Relaxed structures: Ti4Co7Ge6

In Ti4Co7Ge6, one Ge atom in 12 was replaced by As or Sn. All runs used one cell of 34 atoms, in which the atoms and the lattice relaxed.

Ti4Co7Ge6 (Im-3m), relaxed in r2SCAN+rVV10:
{"group": "Im-3m", "cell": {"a": 7.57}, "sites": [["Co", "2a", 0, 0, 0], ["Co", "12d", 0, 0.25, 0.5], ["Ge", "12e", 0, 0, 0.3134], ["Ti", "8c", 0.25, 0.25, 0.25]]}

As substituting for Ge in Ti4Co7Ge6 (Im-3m), 1 in 12, relaxed in r2SCAN:
{"group": "P4mm", "cell": {"a": 7.592, "c": 7.594}, "sites": [["As", "1a", 0, 0, 0.3199], ["Co", "1a", 0, 0, 0.0112], ["Co", "1b", 0.5, 0.5, 0.5024], ["Co", "2c", 0, 0.5, 0.2492], ["Co", "2c", 0, 0.5, 0.7486], ["Co", "4e", 0, 0.2485, 0.5022], ["Co", "4f", 0.25, 0.5, 0.0001], ["Ge", "1a", 0, 0, 0.6949], ["Ge", "1b", 0.5, 0.5, 0.1876], ["Ge", "1b", 0.5, 0.5, 0.8151], ["Ge", "4e", 0, 0.3143, 0.9981], ["Ge", "4f", 0.1861, 0.5, 0.4977], ["Ti", "4d", 0.249, 0.249, 0.2472], ["Ti", "4d", 0.2527, 0.2527, 0.7479]]}

As substituting for Ge in Ti4Co7Ge6 (Im-3m), 1 in 12, relaxed in PBEsol:
{"group": "P4mm", "cell": {"a": 7.559, "c": 7.563}, "sites": [["As", "1a", 0, 0, 0.3197], ["Co", "1a", 0, 0, 0.0121], ["Co", "1b", 0.5, 0.5, 0.503], ["Co", "2c", 0, 0.5, 0.2491], ["Co", "2c", 0, 0.5, 0.7485], ["Co", "4e", 0, 0.2486, 0.5024], ["Co", "4f", 0.25, 0.5, 0.0004], ["Ge", "1a", 0, 0, 0.6962], ["Ge", "1b", 0.5, 0.5, 0.1893], ["Ge", "1b", 0.5, 0.5, 0.8146], ["Ge", "4e", 0, 0.3132, 0.9977], ["Ge", "4f", 0.1872, 0.5, 0.4974], ["Ti", "4d", 0.2484, 0.2484, 0.2469], ["Ti", "4d", 0.253, 0.253, 0.7477]]}

As substituting for Ge in Ti4Co7Ge6 (Im-3m), 1 in 12, relaxed in r2SCAN+rVV10:
{"group": "P4mm", "cell": {"a": 7.57, "c": 7.573}, "sites": [["As", "1a", 0, 0, 0.3195], ["Co", "1a", 0, 0, 0.0112], ["Co", "1b", 0.5, 0.5, 0.5023], ["Co", "2c", 0, 0.5, 0.2492], ["Co", "2c", 0, 0.5, 0.7486], ["Co", "4e", 0, 0.2486, 0.5022], ["Co", "4f", 0.25, 0.5, 0.0001], ["Ge", "1a", 0, 0, 0.6951], ["Ge", "1b", 0.5, 0.5, 0.1879], ["Ge", "1b", 0.5, 0.5, 0.8148], ["Ge", "4e", 0, 0.314, 0.9981], ["Ge", "4f", 0.1864, 0.5, 0.4978], ["Ti", "4d", 0.249, 0.249, 0.2473], ["Ti", "4d", 0.2526, 0.2526, 0.748]]}

Sn substituting for Ge in Ti4Co7Ge6 (Im-3m), 1 in 12, relaxed in r2SCAN:
{"group": "P4mm", "cell": {"a": 7.621, "c": 7.653}, "sites": [["Co", "1a", 0, 0, 0.9688], ["Co", "1b", 0.5, 0.5, 0.4869], ["Co", "2c", 0, 0.5, 0.2516], ["Co", "2c", 0, 0.5, 0.753], ["Co", "4e", 0, 0.2553, 0.501], ["Co", "4f", 0.2495, 0.5, 0.9962], ["Ge", "1a", 0, 0, 0.6711], ["Ge", "1b", 0.5, 0.5, 0.1748], ["Ge", "1b", 0.5, 0.5, 0.8065], ["Ge", "4e", 0, 0.3134, 0.0049], ["Ge", "4f", 0.1866, 0.5, 0.5071], ["Sn", "1a", 0, 0, 0.2928], ["Ti", "4d", 0.2429, 0.2429, 0.756], ["Ti", "4d", 0.2639, 0.2639, 0.2573]]}

Sn substituting for Ge in Ti4Co7Ge6 (Im-3m), 1 in 12, relaxed in PBEsol:
{"group": "P4mm", "cell": {"a": 7.588, "c": 7.624}, "sites": [["Co", "1a", 0, 0, 0.9684], ["Co", "1b", 0.5, 0.5, 0.4864], ["Co", "2c", 0, 0.5, 0.2519], ["Co", "2c", 0, 0.5, 0.7532], ["Co", "4e", 0, 0.2553, 0.5006], ["Co", "4f", 0.2496, 0.5, 0.9958], ["Ge", "1a", 0, 0, 0.6712], ["Ge", "1b", 0.5, 0.5, 0.1752], ["Ge", "1b", 0.5, 0.5, 0.8048], ["Ge", "4e", 0, 0.3123, 0.0053], ["Ge", "4f", 0.1877, 0.5, 0.5075], ["Sn", "1a", 0, 0, 0.2917], ["Ti", "4d", 0.2428, 0.2428, 0.7561], ["Ti", "4d", 0.264, 0.264, 0.2576]]}

Sn substituting for Ge in Ti4Co7Ge6 (Im-3m), 1 in 12, relaxed in r2SCAN+rVV10:
{"group": "P4mm", "cell": {"a": 7.599, "c": 7.632}, "sites": [["Co", "1a", 0, 0, 0.9689], ["Co", "1b", 0.5, 0.5, 0.4871], ["Co", "2c", 0, 0.5, 0.2516], ["Co", "2c", 0, 0.5, 0.7531], ["Co", "4e", 0, 0.2553, 0.501], ["Co", "4f", 0.2495, 0.5, 0.9962], ["Ge", "1a", 0, 0, 0.6713], ["Ge", "1b", 0.5, 0.5, 0.1752], ["Ge", "1b", 0.5, 0.5, 0.8062], ["Ge", "4e", 0, 0.313, 0.005], ["Ge", "4f", 0.1869, 0.5, 0.5071], ["Sn", "1a", 0, 0, 0.2926], ["Ti", "4d", 0.243, 0.243, 0.7559], ["Ti", "4d", 0.2637, 0.2637, 0.2572]]}
